Relaxed structures: MgZr2Pd9

One point defect at a time was put into MgZr2Pd9: Zr vacancy; Mg-on-Pd antisite (site 2 of 4); Zr-on-Pd antisite (site 3 of 4). The perfect cell has 24 atoms. Its lattice was held, and the atoms relaxed.

MgZr2Pd9 (P4/mmm), relaxed in r2SCAN:
{"group": "P4/mmm", "cell": {"a": 3.985, "c": 11.907}, "sites": [["Mg", "1a", 0, 0, 0], ["Pd", "1c", 0.5, 0.5, 0], ["Pd", "2e", 0, 0.5, 0.5], ["Pd", "2h", 0.5, 0.5, 0.3344], ["Pd", "4i", 0, 0.5, 0.1668], ["Zr", "2g", 0, 0, 0.327]]}

MgZr2Pd9 (P4/mmm), relaxed in PBEsol:
{"group": "P4/mmm", "cell": {"a": 3.955, "c": 11.827}, "sites": [["Mg", "1a", 0, 0, 0], ["Pd", "1c", 0.5, 0.5, 0], ["Pd", "2e", 0, 0.5, 0.5], ["Pd", "2h", 0.5, 0.5, 0.3342], ["Pd", "4i", 0, 0.5, 0.1668], ["Zr", "2g", 0, 0, 0.3276]]}

A neutral Zr vacancy in MgZr2Pd9 (P4/mmm), 24-atom cell, relaxed in r2SCAN:
{"group": "I4mm", "cell": {"a": 5.636, "c": 23.813}, "sites": [["Mg", "2a", 0, 0, 0.5053], ["Mg", "2a", 0, 0, 0.9997], ["Pd", "4b", 0, 0.5, 0.0009], ["Pd", "4b", 0, 0.5, 0.1671], ["Pd", "4b", 0, 0.5, 0.3323], ["Pd", "8c", 0.2459, 0.2459, 0.0852], ["Pd", "8c", 0.247, 0.247, 0.2486], ["Pd", "8c", 0.2497, 0.2497, 0.9165], ["Zr", "2a", 0, 0, 0.3359], ["Zr", "2a", 0, 0, 0.6634], ["Zr", "2a", 0, 0, 0.8302]]}

A neutral Zr vacancy in MgZr2Pd9 (P4/mmm), 24-atom cell, relaxed in PBEsol:
{"group": "I4mm", "cell": {"a": 5.594, "c": 23.653}, "sites": [["Mg", "2a", 0, 0, 0.5047], ["Mg", "2a", 0, 0, 0], ["Pd", "4b", 0, 0.5, 0.001], ["Pd", "4b", 0, 0.5, 0.167], ["Pd", "4b", 0, 0.5, 0.3324], ["Pd", "8c", 0.2462, 0.2462, 0.0853], ["Pd", "8c", 0.2471, 0.2471, 0.2484], ["Pd", "8c", 0.2498, 0.2498, 0.9166], ["Zr", "2a", 0, 0, 0.3354], ["Zr", "2a", 0, 0, 0.664], ["Zr", "2a", 0, 0, 0.8305]]}

A neutral Mg-on-Pd antisite (site 2 of 4) in MgZr2Pd9 (P4/mmm), 24-atom cell, relaxed in r2SCAN:
{"group": "Fmmm", "cell": {"a": 7.971, "b": 7.971, "c": 23.813}, "sites": [["Mg", "4a", 0, 0, 0], ["Mg", "8d", 0.25, 0, 0.25], ["Pd", "4b", 0, 0, 0.5], ["Pd", "8c", 0, 0.25, 0.25], ["Pd", "8e", 0.25, 0.25, 0], ["Pd", "8i", 0, 0, 0.1667], ["Pd", "8i", 0, 0, 0.3313], ["Pd", "16j", 0.25, 0.25, 0.1676], ["Pd", "16m", 0, 0.2413, 0.0831], ["Zr", "16n", 0.2374, 0, 0.4089]]}

A neutral Mg-on-Pd antisite (site 2 of 4) in MgZr2Pd9 (P4/mmm), 24-atom cell, relaxed in PBEsol:
{"group": "Fmmm", "cell": {"a": 7.911, "b": 7.911, "c": 23.653}, "sites": [["Mg", "4a", 0, 0, 0], ["Mg", "8d", 0.25, 0, 0.25], ["Pd", "4b", 0, 0, 0.5], ["Pd", "8c", 0, 0.25, 0.25], ["Pd", "8e", 0.25, 0.25, 0], ["Pd", "8i", 0, 0, 0.1665], ["Pd", "8i", 0, 0, 0.3316], ["Pd", "16j", 0.25, 0.25, 0.1674], ["Pd", "16m", 0, 0.2424, 0.0832], ["Zr", "16n", 0.238, 0, 0.4093]]}

A neutral Zr-on-Pd antisite (site 3 of 4) in MgZr2Pd9 (P4/mmm), 24-atom cell, relaxed in r2SCAN:
{"group": "I4mm", "cell": {"a": 5.636, "c": 23.813}, "sites": [["Mg", "4b", 0, 0.5, 0.4989], ["Pd", "2a", 0, 0, 0.0013], ["Pd", "2a", 0, 0, 0.3328], ["Pd", "2a", 0, 0, 0.4985], ["Pd", "2a", 0, 0, 0.6673], ["Pd", "2a", 0, 0, 0.8349], ["Pd", "8c", 0.2462, 0.2462, 0.5821], ["Pd", "8c", 0.2472, 0.2472, 0.7505], ["Pd", "8c", 0.2494, 0.2494, 0.9171], ["Zr", "2a", 0, 0, 0.1631], ["Zr", "4b", 0, 0.5, 0.165], ["Zr", "4b", 0, 0.5, 0.3378]]}

A neutral Zr-on-Pd antisite (site 3 of 4) in MgZr2Pd9 (P4/mmm), 24-atom cell, relaxed in PBEsol:
{"group": "I4mm", "cell": {"a": 5.594, "c": 23.653}, "sites": [["Mg", "4b", 0, 0.5, 0.4989], ["Pd", "2a", 0, 0, 0.0011], ["Pd", "2a", 0, 0, 0.3328], ["Pd", "2a", 0, 0, 0.4986], ["Pd", "2a", 0, 0, 0.6673], ["Pd", "2a", 0, 0, 0.8349], ["Pd", "8c", 0.2465, 0.2465, 0.5822], ["Pd", "8c", 0.2472, 0.2472, 0.7505], ["Pd", "8c", 0.2494, 0.2494, 0.917], ["Zr", "2a", 0, 0, 0.1636], ["Zr", "4b", 0, 0.5, 0.165], ["Zr", "4b", 0, 0.5, 0.3375]]}
